Relaxed structures: IrRhCo2

In IrRhCo2, every Ir atom was replaced by Al, Ru or Pt. Each began in the structure of IrRhCo2, and the atoms and the lattice relaxed within its symmetry.

AlRhCo2 (P2/m), held on the lattice of IrRhCo2, spin-polarized, relaxed in PBEsol (VASP):
{"group": "P2/m", "cell": {"a": 2.592, "b": 4.249, "c": 4.626, "beta": 91.84}, "sites": [["Al", "1f", 0, 0.5, 0.5], ["Co", "2m", 0.2054, 0, 0.2483], ["Rh", "1e", 0.5, 0.5, 0]]}
